Cs2LaScCd2S6 (Amm2)

Cs2LaScCd2S6 was derived from CsLaCdTe3 (Cmcm) by replacing Te by S, then making a 2 + 2 superlattice of La and Sc (001) planes.

How was it computed?
The geometry is from r2SCAN (VASP, 450 eV cutoff) under symmetry constraints. Single-point runs followed with the hybrid HSE06 (Quantum ESPRESSO). Values from PBEsol (VASP) follow a separate relaxation.

Computing times, on virtual CPUs of a shared Intel Xeon server
Method | k-points | One run
r2SCAN (VASP) | 5×5×1 | not given
PBEsol (VASP) | 5×5×1 | not given
HSE06 (Quantum ESPRESSO) | 3×3×1 | 29 min on 16 CPUs
HSE12s (VASP) | 3×3×1 | not given
One run is the wall time to compute the 24-atom cell from scratch, at fixed geometry with those k-points, plus any analysis of its bands, orbitals and charges, which differs between methods.

The formation energy's elemental references include the S8 molecule. Optical values are for the mean permittivity over polarisations, from direct transitions, broadened by 0.1 eV or more, and lack excitons, local fields and phonons. They have a k-mesh of their own (8×8×2), which can leave them a few per cent off. For HSE06 they come from the transitions of r2SCAN, all moved by the difference between the direct gaps, which can jump by a few tenths of an eV where that gap changes its k-point or its bands. The onset of absorption is not the band gap. In tests on known crystals, it was typically 23% too low in PBEsol and 8% too low in r2SCAN, but 9% too high with the hybrid HSE06.

Where are the atoms?
Orthorhombic, Amm2 (No. 38), with a = 21.657 Å, b = 4.155 Å, c = 15.571 Å
Cd 2b (1/2, 0, 0.5396), 2a (0, 0, 0.5465), 4c (0.2593, 0, 0.4562)
S 2b (1/2, 0, 0.9450), 2a (0, 0, 0.9473), 4c (0.2631, 0, 0.0532), 4c (0.3629, 0, 0.3905), 4c (0.1584, 0, 0.3791), 4c (0.3975, 0, 0.6081), 4c (0.1013, 0, 0.6230)
Cs 2b (1/2, 0, 0.2584), 2a (0, 0, 0.2639), 4c (0.2599, 0, 0.7387)
Sc 4c (0.3807, 0, 0.9996)
La 4c (0.1307, 0, 0.0012)

What does the calculation predict?
Property | Method and value
Band gap (eV) | r2SCAN gives 2.56, HSE06 gives 3.33, PBEsol gives 2.19
Formation energy (eV/atom) | r2SCAN gives −1.631, PBEsol gives −1.411
Volume per atom (Å³) | r2SCAN gives 29.19, PBEsol gives 27.87
Onset of strong absorption (10 per μm), in eV | r2SCAN gives 3.16, HSE06 gives 3.83, PBEsol gives 2.77

In r2SCAN the gap is indirect; the valence edge is mainly S p; the conduction edge is mainly Sc d.

What is known of its stability?
At 0 K, the machine-learned potential PET-OMat-S finds no imaginary vibration in a supercell of 48 atoms.